Relaxed structures: CoNiZnGe

In CoNiZnGe, every Ge atom was replaced by Si, Ga or Sn. Each began in the structure of CoNiZnGe, and the atoms and the lattice relaxed within its symmetry.

CoNiZnGe (I-4m2), relaxed in r2SCAN (VASP):
{"group": "I-4m2", "cell": {"a": 3.818, "c": 6.392}, "sites": [["Co", "2a", 0, 0, 0], ["Ge", "2c", 0, 0.5, 0.25], ["Ni", "2b", 0, 0, 0.5], ["Zn", "2d", 0, 0.5, 0.75]]}

CoNiZnGe (I-4m2), relaxed in HSE06 (our DFT code):
{"group": "I-4m2", "cell": {"a": 3.811, "c": 6.405}, "sites": [["Co", "2a", 0, 0, 0], ["Ge", "2c", 0, 0.5, 0.25], ["Ni", "2b", 0, 0, 0.5], ["Zn", "2d", 0, 0.5, 0.75]]}

CoNiZnGe (I-4m2), relaxed in HSE12s (our DFT code):
{"group": "I-4m2", "cell": {"a": 3.836, "c": 6.324}, "sites": [["Co", "2a", 0, 0, 0], ["Ge", "2c", 0, 0.5, 0.25], ["Ni", "2b", 0, 0, 0.5], ["Zn", "2d", 0, 0.5, 0.75]]}

CoNiZnSi (F-43m), spin-polarized, relaxed in r2SCAN (VASP) (doubtful):
{"group": "F-43m", "cell": {"a": 5.629}, "sites": [["Co", "4a", 0, 0, 0], ["Ni", "4b", 0, 0, 0.5], ["Si", "4c", 0.25, 0.25, 0.25], ["Zn", "4d", 0.25, 0.25, 0.75]]}

CoNiZnSi (F-43m), spin-polarized, relaxed in HSE06 (our DFT code) (doubtful):
{"group": "F-43m", "cell": {"a": 5.678}, "sites": [["Co", "4a", 0, 0, 0], ["Ni", "4b", 0, 0, 0.5], ["Si", "4c", 0.25, 0.25, 0.25], ["Zn", "4d", 0.25, 0.25, 0.75]]}

CoNiZnSi (F-43m), spin-polarized, relaxed in HSE12s (our DFT code) (doubtful):
{"group": "F-43m", "cell": {"a": 5.719}, "sites": [["Co", "4a", 0, 0, 0], ["Ni", "4b", 0, 0, 0.5], ["Si", "4c", 0.25, 0.25, 0.25], ["Zn", "4d", 0.25, 0.25, 0.75]]}

CoNiZnGa (I-4m2), relaxed in r2SCAN (VASP):
{"group": "I-4m2", "cell": {"a": 4.035, "c": 5.696}, "sites": [["Co", "2a", 0, 0, 0], ["Ga", "2c", 0, 0.5, 0.25], ["Ni", "2b", 0, 0, 0.5], ["Zn", "2d", 0, 0.5, 0.75]]}

CoNiZnGa (started in I-4m2), relaxed in HSE06 (our DFT code):
{"group": "F-43m", "cell": {"a": 5.709}, "sites": [["Co", "4a", 0, 0, 0], ["Ga", "4c", 0.25, 0.25, 0.25], ["Ni", "4b", 0, 0, 0.5], ["Zn", "4d", 0.25, 0.25, 0.75]]}

CoNiZnGa (started in I-4m2), relaxed in HSE12s (our DFT code):
{"group": "F-43m", "cell": {"a": 5.701}, "sites": [["Co", "4a", 0, 0, 0], ["Ga", "4d", 0.25, 0.25, 0.75], ["Ni", "4b", 0, 0, 0.5], ["Zn", "4c", 0.25, 0.25, 0.25]]}

CoNiZnSn (F-43m), spin-polarized, relaxed in r2SCAN (VASP) (doubtful):
{"group": "F-43m", "cell": {"a": 6.012}, "sites": [["Co", "4a", 0, 0, 0], ["Ni", "4b", 0, 0, 0.5], ["Sn", "4c", 0.25, 0.25, 0.25], ["Zn", "4d", 0.25, 0.25, 0.75]]}

CoNiZnSn (F-43m), spin-polarized, relaxed in HSE06 (our DFT code) (doubtful):
{"group": "F-43m", "cell": {"a": 6.077}, "sites": [["Co", "4a", 0, 0, 0], ["Ni", "4b", 0, 0, 0.5], ["Sn", "4d", 0.25, 0.25, 0.75], ["Zn", "4c", 0.25, 0.25, 0.25]]}

CoNiZnSn (F-43m), spin-polarized, relaxed in HSE12s (our DFT code) (doubtful):
{"group": "F-43m", "cell": {"a": 6.11}, "sites": [["Co", "4a", 0, 0, 0], ["Ni", "4b", 0, 0, 0.5], ["Sn", "4c", 0.25, 0.25, 0.25], ["Zn", "4d", 0.25, 0.25, 0.75]]}

CoNiZnSn (I-4m2), held on the lattice of CoNiZnGe, spin-polarized, relaxed in PBEsol (our DFT code):
{"group": "I-4m2", "cell": {"a": 3.806, "c": 6.373}, "sites": [["Co", "2a", 0, 0, 0], ["Ni", "2b", 0, 0, 0.5], ["Sn", "2c", 0, 0.5, 0.25], ["Zn", "2d", 0, 0.5, 0.75]]}

CoNiZnSn (I-4m2), held on the lattice of CoNiZnGe, spin-polarized, relaxed in r2SCAN (VASP):
{"group": "I-4m2", "cell": {"a": 3.818, "c": 6.392}, "sites": [["Co", "2a", 0, 0, 0], ["Ni", "2b", 0, 0, 0.5], ["Sn", "2c", 0, 0.5, 0.25], ["Zn", "2d", 0, 0.5, 0.75]]}

CoNiZnSn (I-4m2), held on the lattice of CoNiZnGe, spin-polarized, relaxed in HSE06 (our DFT code) (doubtful):
{"group": "I-4m2", "cell": {"a": 3.811, "c": 6.404}, "sites": [["Co", "2a", 0, 0, 0], ["Ni", "2b", 0, 0, 0.5], ["Sn", "2c", 0, 0.5, 0.25], ["Zn", "2d", 0, 0.5, 0.75]]}

CoNiZnSn (I-4m2), held on the lattice of CoNiZnGe, spin-polarized, relaxed in HSE12s (our DFT code) (doubtful):
{"group": "I-4m2", "cell": {"a": 3.835, "c": 6.324}, "sites": [["Co", "2a", 0, 0, 0], ["Ni", "2b", 0, 0, 0.5], ["Sn", "2c", 0, 0.5, 0.25], ["Zn", "2d", 0, 0.5, 0.75]]}
